Relaxed structures: Au

Films of Au with (001) faces were cut to different thicknesses. Each has the bulk's composition, and bare surfaces. The in-plane lattice was held at the bulk's, and all atoms relaxed.

Au (Fm-3m), relaxed in r2SCAN (GPAW):
{"group": "Fm-3m", "cell": {"a": 4.146}, "sites": [["Au", "4a", 0, 0, 0]]}

The (001) surface of Au (Fm-3m), 6.2 Å film, relaxed in r2SCAN (GPAW):
3
Lattice="2.9314 0 0 0 2.9314 0 0 0 17.1273" pbc="T T F"
Au 1.466 1.466 6.524
Au 0 0 8.564
Au 1.466 1.466 10.603

The (001) surface of Au (Fm-3m), 8.3 Å film, relaxed in r2SCAN (GPAW):
4
Lattice="2.9314 0 0 0 2.9314 0 0 0 19.191" pbc="T T F"
Au 1.466 1.466 6.526
Au 0 0 8.562
Au 1.466 1.466 10.629
Au 0 0 12.665

The (001) surface of Au (Fm-3m), 10.3 Å film, relaxed in r2SCAN (GPAW):
5
Lattice="2.9314 0 0 0 2.9314 0 0 0 21.2546" pbc="T T F"
Au 1.466 1.466 6.517
Au 0 0 8.552
Au 1.466 1.466 10.627
Au 0 0 12.702
Au 1.466 1.466 14.738

The (001) surface of Au (Fm-3m), 12.4 Å film, relaxed in r2SCAN (GPAW):
6
Lattice="2.9314 0 0 0 2.9314 0 0 0 23.3183" pbc="T T F"
Au 1.466 1.466 6.51
Au 0 0 8.548
Au 1.466 1.466 10.621
Au 0 0 12.697
Au 1.466 1.466 14.77
Au 0 0 16.808
